Relaxed structures: Zr3MoAl2N2

In Zr3MoAl2N2, one Zr atom in 12 (site 1 of 3) was replaced by V, Hf or Bi. All runs used one cell of 32 atoms, in which the atoms and the lattice relaxed.

Zr3MoAl2N2 (P3m1), relaxed in r2SCAN (our DFT code):
{"group": "P3m1", "cell": {"a": 3.199, "c": 14.027}, "sites": [["Al", "1b", "1/3", "2/3", 0.736], ["Al", "1c", "2/3", "1/3", 0.2544], ["Mo", "1c", "2/3", "1/3", 0.5881], ["N", "1a", 0, 0, 0.5112], ["N", "1a", 0, 0, 0.9965], ["Zr", "1b", "1/3", "2/3", 0.0888], ["Zr", "1b", "1/3", "2/3", 0.4217], ["Zr", "1c", "2/3", "1/3", 0.9034]]}

Zr3MoAl2N2 (P3m1), relaxed in SOGGA11 (VASP):
{"group": "P3m1", "cell": {"a": 3.212, "c": 14.027}, "sites": [["Al", "1b", "1/3", "2/3", 0.7454], ["Al", "1c", "2/3", "1/3", 0.2654], ["Mo", "1b", "1/3", "2/3", 0.4142], ["N", "1a", 0, 0, 0.0037], ["N", "1a", 0, 0, 0.4881], ["Zr", "1b", "1/3", "2/3", 0.0946], ["Zr", "1c", "2/3", "1/3", 0.5749], ["Zr", "1c", "2/3", "1/3", 0.9138]]}

Zr3MoAl2N2 (P3m1), relaxed in r2SCAN+SOC (our DFT code):
{"group": "P3m1", "cell": {"a": 3.198, "c": 14.028}, "sites": [["Al", "1b", "1/3", "2/3", 0.7361], ["Al", "1c", "2/3", "1/3", 0.2544], ["Mo", "1c", "2/3", "1/3", 0.5881], ["N", "1a", 0, 0, 0.5112], ["N", "1a", 0, 0, 0.9964], ["Zr", "1b", "1/3", "2/3", 0.0889], ["Zr", "1b", "1/3", "2/3", 0.4216], ["Zr", "1c", "2/3", "1/3", 0.9034]]}

Zr3MoAl2N2 (P3m1), relaxed in HSE06 (our DFT code):
{"group": "P3m1", "cell": {"a": 3.191, "c": 13.941}, "sites": [["Al", "1b", "1/3", "2/3", 0.7454], ["Al", "1c", "2/3", "1/3", 0.2648], ["Mo", "1b", "1/3", "2/3", 0.413], ["N", "1a", 0, 0, 0.0035], ["N", "1a", 0, 0, 0.4888], ["Zr", "1b", "1/3", "2/3", 0.0961], ["Zr", "1c", "2/3", "1/3", 0.577], ["Zr", "1c", "2/3", "1/3", 0.9114]]}

V substituting for Zr (site 1 of 3) in Zr3MoAl2N2 (P3m1), 1 in 12, relaxed in r2SCAN (our DFT code):
{"group": "P3m1", "cell": {"a": 6.359, "c": 13.933}, "sites": [["Al", "1a", 0, 0, 0.2649], ["Al", "1b", "1/3", "2/3", 0.7451], ["Al", "3d", 0.0032, 0.5016, 0.2651], ["Al", "3d", 0.3077, 0.1538, 0.741], ["Mo", "1b", "1/3", "2/3", 0.4143], ["Mo", "3d", 0.3307, 0.1653, 0.4149], ["N", "1c", "2/3", "1/3", 0.0024], ["N", "1c", "2/3", "1/3", 0.4914], ["N", "3d", 0.162, 0.3241, 0.4939], ["N", "3d", 0.1679, 0.3359, 0.0023], ["V", "1a", 0, 0, 0.5682], ["Zr", "1a", 0, 0, 0.9133], ["Zr", "1b", "1/3", "2/3", 0.0961], ["Zr", "3d", 0.0006, 0.5003, 0.5808], ["Zr", "3d", 0.3342, 0.1671, 0.0965], ["Zr", "3d", 0.5002, 0.0004, 0.9069]]}

V substituting for Zr (site 1 of 3) in Zr3MoAl2N2 (P3m1), 1 in 12, relaxed in PBEsol (our DFT code):
{"group": "P3m1", "cell": {"a": 6.317, "c": 13.86}, "sites": [["Al", "1a", 0, 0, 0.2645], ["Al", "1b", "1/3", "2/3", 0.7452], ["Al", "3d", 0.0029, 0.5014, 0.2648], ["Al", "3d", 0.3103, 0.1552, 0.7412], ["Mo", "1b", "1/3", "2/3", 0.4153], ["Mo", "3d", 0.3309, 0.1655, 0.4156], ["N", "1c", "2/3", "1/3", 0.0022], ["N", "1c", "2/3", "1/3", 0.4908], ["N", "3d", 0.1623, 0.3247, 0.4937], ["N", "3d", 0.1678, 0.3357, 0.0023], ["V", "1a", 0, 0, 0.5674], ["Zr", "1a", 0, 0, 0.9133], ["Zr", "1b", "1/3", "2/3", 0.0955], ["Zr", "3d", 0.0003, 0.5001, 0.5805], ["Zr", "3d", 0.3341, 0.1671, 0.0958], ["Zr", "3d", 0.5002, 0.0003, 0.9079]]}

V substituting for Zr (site 1 of 3) in Zr3MoAl2N2 (P3m1), 1 in 12, relaxed in SOGGA11 (VASP):
{"group": "P3m1", "cell": {"a": 6.386, "c": 13.948}, "sites": [["Al", "1a", 0, 0, 0.2663], ["Al", "1b", "1/3", "2/3", 0.745], ["Al", "3d", 0.0021, 0.501, 0.2662], ["Al", "3d", 0.3087, 0.1544, 0.7411], ["Mo", "1b", "1/3", "2/3", 0.4153], ["Mo", "3d", 0.3306, 0.1653, 0.4173], ["N", "1c", "2/3", "1/3", 0.0023], ["N", "1c", "2/3", "1/3", 0.4909], ["N", "3d", 0.1635, 0.3271, 0.492], ["N", "3d", 0.1677, 0.3354, 0.0026], ["V", "1a", 0, 0, 0.5676], ["Zr", "1a", 0, 0, 0.9148], ["Zr", "1b", "1/3", "2/3", 0.094], ["Zr", "3d", 0.0001, 0.5, 0.9104], ["Zr", "3d", 0.001, 0.5005, 0.5776], ["Zr", "3d", 0.3342, 0.1671, 0.0941]]}

V substituting for Zr (site 1 of 3) in Zr3MoAl2N2 (P3m1), 1 in 12, relaxed in r2SCAN+SOC (our DFT code):
{"group": "P3m1", "cell": {"a": 6.357, "c": 13.936}, "sites": [["Al", "1a", 0, 0, 0.2648], ["Al", "1b", "1/3", "2/3", 0.745], ["Al", "3d", 0.0032, 0.5016, 0.2651], ["Al", "3d", 0.3075, 0.1537, 0.741], ["Mo", "1b", "1/3", "2/3", 0.4142], ["Mo", "3d", 0.3305, 0.1653, 0.4149], ["N", "1c", "2/3", "1/3", 0.0024], ["N", "1c", "2/3", "1/3", 0.4912], ["N", "3d", 0.162, 0.324, 0.4941], ["N", "3d", 0.1679, 0.3358, 0.0023], ["V", "1a", 0, 0, 0.5682], ["Zr", "1a", 0, 0, 0.9133], ["Zr", "1b", "1/3", "2/3", 0.0961], ["Zr", "3d", 0.0005, 0.5003, 0.5808], ["Zr", "3d", 0.3342, 0.1671, 0.0965], ["Zr", "3d", 0.5002, 0.0004, 0.907]]}

V substituting for Zr (site 1 of 3) in Zr3MoAl2N2 (P3m1), 1 in 12, relaxed in HSE06 (our DFT code):
{"group": "P3m1", "cell": {"a": 6.342, "c": 13.847}, "sites": [["Al", "1a", 0, 0, 0.2655], ["Al", "1b", "1/3", "2/3", 0.7449], ["Al", "3d", 0.0029, 0.5015, 0.2656], ["Al", "3d", 0.3096, 0.1548, 0.7409], ["Mo", "1b", "1/3", "2/3", 0.4153], ["Mo", "3d", 0.3308, 0.1654, 0.4162], ["N", "1c", "2/3", "1/3", 0.0026], ["N", "1c", "2/3", "1/3", 0.4915], ["N", "3d", 0.1622, 0.3245, 0.4942], ["N", "3d", 0.168, 0.336, 0.0021], ["V", "1a", 0, 0, 0.5655], ["Zr", "1a", 0, 0, 0.9132], ["Zr", "1b", "1/3", "2/3", 0.0955], ["Zr", "3d", 0.0003, 0.5002, 0.5798], ["Zr", "3d", 0.3342, 0.1671, 0.0958], ["Zr", "3d", 0.5002, 0.0004, 0.9073]]}

Hf substituting for Zr (site 1 of 3) in Zr3MoAl2N2 (P3m1), 1 in 12, relaxed in r2SCAN (our DFT code):
{"group": "P3m1", "cell": {"a": 6.391, "c": 14.016}, "sites": [["Al", "1a", 0, 0, 0.2639], ["Al", "1b", "1/3", "2/3", 0.7454], ["Al", "3d", 0.0035, 0.5018, 0.2642], ["Al", "3d", 0.329, 0.1645, 0.745], ["Hf", "1a", 0, 0, 0.5777], ["Mo", "1b", "1/3", "2/3", 0.4141], ["Mo", "3d", 0.334, 0.167, 0.4116], ["N", "1c", "2/3", "1/3", 0.0032], ["N", "1c", "2/3", "1/3", 0.4888], ["N", "3d", 0.1642, 0.3283, 0.4901], ["N", "3d", 0.1666, 0.3333, 0.0033], ["Zr", "1a", 0, 0, 0.9113], ["Zr", "1b", "1/3", "2/3", 0.0959], ["Zr", "3d", 0.3334, 0.1667, 0.0967], ["Zr", "3d", 0.5, 0, 0.5787], ["Zr", "3d", 0.5, 0.0001, 0.9105]]}

Hf substituting for Zr (site 1 of 3) in Zr3MoAl2N2 (P3m1), 1 in 12, relaxed in PBEsol (our DFT code):
{"group": "P3m1", "cell": {"a": 6.352, "c": 13.932}, "sites": [["Al", "1a", 0, 0, 0.2637], ["Al", "1b", "1/3", "2/3", 0.7455], ["Al", "3d", 0.0019, 0.501, 0.2639], ["Al", "3d", 0.3304, 0.1652, 0.7452], ["Hf", "1a", 0, 0, 0.5775], ["Mo", "1b", "1/3", "2/3", 0.4143], ["Mo", "3d", 0.334, 0.167, 0.4125], ["N", "1c", "2/3", "1/3", 0.0032], ["N", "1c", "2/3", "1/3", 0.4885], ["N", "3d", 0.1648, 0.3296, 0.4894], ["N", "3d", 0.1667, 0.3334, 0.0033], ["Zr", "1a", 0, 0, 0.9119], ["Zr", "1b", "1/3", "2/3", 0.0956], ["Zr", "3d", 0.3334, 0.1667, 0.096], ["Zr", "3d", 0.5, 0, 0.9113], ["Zr", "3d", 0.5, 0.0001, 0.5783]]}

Hf substituting for Zr (site 1 of 3) in Zr3MoAl2N2 (P3m1), 1 in 12, relaxed in SOGGA11 (VASP):
{"group": "P3m1", "cell": {"a": 6.42, "c": 14.021}, "sites": [["Al", "1a", 0, 0, 0.2652], ["Al", "1b", "1/3", "2/3", 0.7452], ["Al", "3d", 0.0031, 0.5015, 0.2655], ["Al", "3d", 0.3308, 0.1654, 0.7451], ["Hf", "1a", 0, 0, 0.5752], ["Mo", "1b", "1/3", "2/3", 0.4161], ["Mo", "3d", 0.3345, 0.1673, 0.4136], ["N", "1c", "2/3", "1/3", 0.0035], ["N", "1c", "2/3", "1/3", 0.4878], ["N", "3d", 0.1647, 0.3293, 0.489], ["N", "3d", 0.1666, 0.3332, 0.0036], ["Zr", "1a", 0, 0, 0.9137], ["Zr", "1b", "1/3", "2/3", 0.0941], ["Zr", "3d", 0, 0.5, 0.9133], ["Zr", "3d", 0.3333, 0.1667, 0.0946], ["Zr", "3d", 0.5001, 0.0001, 0.575]]}

Hf substituting for Zr (site 1 of 3) in Zr3MoAl2N2 (P3m1), 1 in 12, relaxed in r2SCAN+SOC (our DFT code):
{"group": "P3m1", "cell": {"a": 6.39, "c": 14.018}, "sites": [["Al", "1a", 0, 0, 0.2638], ["Al", "1b", "1/3", "2/3", 0.7454], ["Al", "3d", 0.0036, 0.5018, 0.2641], ["Al", "3d", 0.3291, 0.1645, 0.745], ["Hf", "1a", 0, 0, 0.5777], ["Mo", "1b", "1/3", "2/3", 0.4141], ["Mo", "3d", 0.334, 0.167, 0.4116], ["N", "1c", "2/3", "1/3", 0.0032], ["N", "1c", "2/3", "1/3", 0.4889], ["N", "3d", 0.1641, 0.3282, 0.4901], ["N", "3d", 0.1666, 0.3333, 0.0033], ["Zr", "1a", 0, 0, 0.9113], ["Zr", "1b", "1/3", "2/3", 0.0959], ["Zr", "3d", 0, 0.5, 0.5787], ["Zr", "3d", 0.3334, 0.1667, 0.0967], ["Zr", "3d", 0.5, 0, 0.9104]]}

Hf substituting for Zr (site 1 of 3) in Zr3MoAl2N2 (P3m1), 1 in 12, relaxed in HSE06 (our DFT code):
{"group": "P3m1", "cell": {"a": 6.376, "c": 13.941}, "sites": [["Al", "1a", 0, 0, 0.2646], ["Al", "1b", "1/3", "2/3", 0.7452], ["Al", "3d", 0.0024, 0.5012, 0.2649], ["Al", "3d", 0.3321, 0.166, 0.7451], ["Hf", "1a", 0, 0, 0.5771], ["Mo", "1b", "1/3", "2/3", 0.4145], ["Mo", "3d", 0.3339, 0.167, 0.4126], ["N", "1c", "2/3", "1/3", 0.0033], ["N", "1c", "2/3", "1/3", 0.489], ["N", "3d", 0.1647, 0.3293, 0.4897], ["N", "3d", 0.1666, 0.3332, 0.0034], ["Zr", "1a", 0, 0, 0.9114], ["Zr", "1b", "1/3", "2/3", 0.0956], ["Zr", "3d", 0.0001, 0.5, 0.911], ["Zr", "3d", 0.0001, 0.5001, 0.5771], ["Zr", "3d", 0.3333, 0.1667, 0.0961]]}

Bi substituting for Zr (site 1 of 3) in Zr3MoAl2N2 (P3m1), 1 in 12, relaxed in r2SCAN (our DFT code):
{"group": "P3m1", "cell": {"a": 6.355, "c": 14.387}, "sites": [["Al", "1a", 0, 0, 0.2597], ["Al", "1b", "1/3", "2/3", 0.7461], ["Al", "3d", 0.3865, 0.1933, 0.7575], ["Al", "3d", 0.5042, 0.0084, 0.2593], ["Bi", "1a", 0, 0, 0.6416], ["Mo", "1b", "1/3", "2/3", 0.3964], ["Mo", "3d", 0.3253, 0.1626, 0.4064], ["N", "1c", "2/3", "1/3", 0.0056], ["N", "1c", "2/3", "1/3", 0.4816], ["N", "3d", 0.1653, 0.3306, 0.0056], ["N", "3d", 0.1684, 0.3367, 0.4805], ["Zr", "1a", 0, 0, 0.9076], ["Zr", "1b", "1/3", "2/3", 0.0992], ["Zr", "3d", 0.0025, 0.5013, 0.9162], ["Zr", "3d", 0.0064, 0.5032, 0.5663], ["Zr", "3d", 0.3322, 0.1661, 0.0955]]}

Bi substituting for Zr (site 1 of 3) in Zr3MoAl2N2 (P3m1), 1 in 12, relaxed in PBEsol (our DFT code):
{"group": "P3m1", "cell": {"a": 6.307, "c": 14.327}, "sites": [["Al", "1a", 0, 0, 0.2594], ["Al", "1b", "1/3", "2/3", 0.7458], ["Al", "3d", 0.383, 0.1915, 0.7578], ["Al", "3d", 0.5031, 0.0062, 0.2591], ["Bi", "1a", 0, 0, 0.6372], ["Mo", "1b", "1/3", "2/3", 0.3985], ["Mo", "3d", 0.3267, 0.1633, 0.4069], ["N", "1c", "2/3", "1/3", 0.0056], ["N", "1c", "2/3", "1/3", 0.481], ["N", "3d", 0.1653, 0.3306, 0.0056], ["N", "3d", 0.1674, 0.3348, 0.4805], ["Zr", "1a", 0, 0, 0.9097], ["Zr", "1b", "1/3", "2/3", 0.0977], ["Zr", "3d", 0.0024, 0.5012, 0.9166], ["Zr", "3d", 0.0057, 0.5028, 0.5666], ["Zr", "3d", 0.3324, 0.1662, 0.0953]]}

Bi substituting for Zr (site 1 of 3) in Zr3MoAl2N2 (P3m1), 1 in 12, relaxed in SOGGA11 (VASP):
{"group": "P3m1", "cell": {"a": 6.378, "c": 14.453}, "sites": [["Al", "1a", 0, 0, 0.2611], ["Al", "1b", "1/3", "2/3", 0.747], ["Al", "3d", 0.3849, 0.1924, 0.7591], ["Al", "3d", 0.5047, 0.0095, 0.2605], ["Bi", "1a", 0, 0, 0.6379], ["Mo", "1b", "1/3", "2/3", 0.3971], ["Mo", "3d", 0.3216, 0.1608, 0.4081], ["N", "1c", "2/3", "1/3", 0.0068], ["N", "1c", "2/3", "1/3", 0.4802], ["N", "3d", 0.1657, 0.3313, 0.0068], ["N", "3d", 0.1697, 0.3395, 0.4776], ["Zr", "1a", 0, 0, 0.9142], ["Zr", "1b", "1/3", "2/3", 0.0969], ["Zr", "3d", 0.0019, 0.5009, 0.9195], ["Zr", "3d", 0.0073, 0.5037, 0.5604], ["Zr", "3d", 0.3326, 0.1663, 0.0943]]}

Bi substituting for Zr (site 1 of 3) in Zr3MoAl2N2 (P3m1), 1 in 12, relaxed in r2SCAN+SOC (our DFT code):
{"group": "P3m1", "cell": {"a": 6.355, "c": 14.391}, "sites": [["Al", "1a", 0, 0, 0.2596], ["Al", "1b", "1/3", "2/3", 0.7461], ["Al", "3d", 0.3866, 0.1933, 0.7575], ["Al", "3d", 0.5043, 0.0086, 0.2593], ["Bi", "1a", 0, 0, 0.6421], ["Mo", "1b", "1/3", "2/3", 0.3963], ["Mo", "3d", 0.325, 0.1625, 0.4064], ["N", "1c", "2/3", "1/3", 0.0056], ["N", "1c", "2/3", "1/3", 0.4816], ["N", "3d", 0.1654, 0.3308, 0.0056], ["N", "3d", 0.1685, 0.337, 0.4804], ["Zr", "1a", 0, 0, 0.908], ["Zr", "1b", "1/3", "2/3", 0.0991], ["Zr", "3d", 0.0025, 0.5013, 0.9161], ["Zr", "3d", 0.0064, 0.5032, 0.5662], ["Zr", "3d", 0.3323, 0.1661, 0.0956]]}

Bi substituting for Zr (site 1 of 3) in Zr3MoAl2N2 (P3m1), 1 in 12, relaxed in HSE06 (our DFT code):
{"group": "P3m1", "cell": {"a": 6.34, "c": 14.305}, "sites": [["Al", "1a", 0, 0, 0.2602], ["Al", "1b", "1/3", "2/3", 0.7461], ["Al", "3d", 0.3858, 0.1929, 0.7578], ["Al", "3d", 0.5023, 0.0046, 0.2598], ["Bi", "1a", 0, 0, 0.6411], ["Mo", "1b", "1/3", "2/3", 0.3983], ["Mo", "3d", 0.3257, 0.1629, 0.4069], ["N", "1c", "2/3", "1/3", 0.0058], ["N", "1c", "2/3", "1/3", 0.4812], ["N", "3d", 0.165, 0.3301, 0.0058], ["N", "3d", 0.1662, 0.3323, 0.4805], ["Zr", "1a", 0, 0, 0.9084], ["Zr", "1b", "1/3", "2/3", 0.098], ["Zr", "3d", 0.0023, 0.5011, 0.9167], ["Zr", "3d", 0.0064, 0.5032, 0.5641], ["Zr", "3d", 0.3321, 0.1661, 0.0954]]}
